Relaxed structures: Al2PAs

Biaxial strain was applied to Al2PAs in the (001) plane. Positive strain is tensile. Indices refer to the conventional cell of the ordered crystal (Cm). On the cubic axes of the simpler crystal in which P and As aren't told apart, (001) is of the type {111}. The atoms and the rest of the lattice relaxed, so that the only stress is the imposed one.

Al2PAs (Cm), relaxed in PBE (GPAW):
{"group": "Cm", "cell": {"a": 6.883, "b": 11.926, "c": 6.882, "beta": 109.43}, "sites": [["Al", "2a", 0.3248, 0, 0.996], ["Al", "2a", 0.3419, 0.5, 0.504], ["Al", "4b", 0.3277, 0.1716, 0.494], ["Al", "4b", 0.3388, 0.3381, 0.0059], ["As", "2a", 0.4588, 0, 0.3757], ["As", "4b", 0.4585, 0.1684, 0.8749], ["P", "2a", 0.4579, 0.5, 0.8745], ["P", "4b", 0.4583, 0.3351, 0.3751]]}

Al2PAs (Cm), -1.6% biaxial strain in the (001) plane, relaxed in PBE (GPAW):
{"group": "Cm", "cell": {"a": 6.773, "b": 11.735, "c": 6.921, "beta": 108.99}, "sites": [["Al", "2a", 0.3254, 0, 0.9977], ["Al", "2a", 0.3425, 0.5, 0.5059], ["Al", "4b", 0.3283, 0.1716, 0.4958], ["Al", "4b", 0.3394, 0.3382, 0.0077], ["As", "2a", 0.4583, 0, 0.3738], ["As", "4b", 0.4579, 0.1685, 0.8729], ["P", "2a", 0.4572, 0.5, 0.8728], ["P", "4b", 0.4577, 0.3351, 0.3735]]}

Al2PAs (Cm), -0.8% biaxial strain in the (001) plane, relaxed in PBE (GPAW):
{"group": "Cm", "cell": {"a": 6.828, "b": 11.831, "c": 6.901, "beta": 109.21}, "sites": [["Al", "2a", 0.3251, 0, 0.9968], ["Al", "2a", 0.3421, 0.5, 0.505], ["Al", "4b", 0.328, 0.1716, 0.4949], ["Al", "4b", 0.3391, 0.3382, 0.0068], ["As", "2a", 0.4585, 0, 0.3748], ["As", "4b", 0.4582, 0.1684, 0.8739], ["P", "2a", 0.4575, 0.5, 0.8737], ["P", "4b", 0.458, 0.3351, 0.3743]]}

Al2PAs (Cm), +0.8% biaxial strain in the (001) plane, relaxed in PBE (GPAW):
{"group": "Cm", "cell": {"a": 6.938, "b": 12.022, "c": 6.863, "beta": 109.64}, "sites": [["Al", "2a", 0.3245, 0, 0.9952], ["Al", "2a", 0.3416, 0.5, 0.5031], ["Al", "4b", 0.3274, 0.1716, 0.4932], ["Al", "4b", 0.3386, 0.3381, 0.005], ["As", "2a", 0.459, 0, 0.3766], ["As", "4b", 0.4587, 0.1684, 0.8758], ["P", "2a", 0.4583, 0.5, 0.8753], ["P", "4b", 0.4586, 0.3351, 0.3759]]}

Al2PAs (Cm), +1.6% biaxial strain in the (001) plane, relaxed in PBE (GPAW):
{"group": "Cm", "cell": {"a": 6.993, "b": 12.117, "c": 6.846, "beta": 109.86}, "sites": [["Al", "2a", 0.3242, 0, 0.9945], ["Al", "2a", 0.3413, 0.5, 0.5023], ["Al", "4b", 0.3271, 0.1716, 0.4925], ["Al", "4b", 0.3383, 0.3381, 0.0041], ["As", "2a", 0.4592, 0, 0.3775], ["As", "4b", 0.459, 0.1683, 0.8767], ["P", "2a", 0.4586, 0.5, 0.876], ["P", "4b", 0.4589, 0.335, 0.3766]]}

Al2PAs (Cm), +1.6% biaxial strain in the (001) plane, other dimensions held, relaxed in PBE (GPAW):
{"group": "Cm", "cell": {"a": 6.993, "b": 12.117, "c": 6.894, "beta": 109.71}, "sites": [["Al", "2a", 0.3244, 0, 0.995], ["Al", "2a", 0.3416, 0.5, 0.5029], ["Al", "4b", 0.3273, 0.1715, 0.4931], ["Al", "4b", 0.3385, 0.3381, 0.0047], ["As", "2a", 0.459, 0, 0.3768], ["As", "4b", 0.4588, 0.1683, 0.8761], ["P", "2a", 0.4584, 0.5, 0.8756], ["P", "4b", 0.4587, 0.335, 0.376]]}
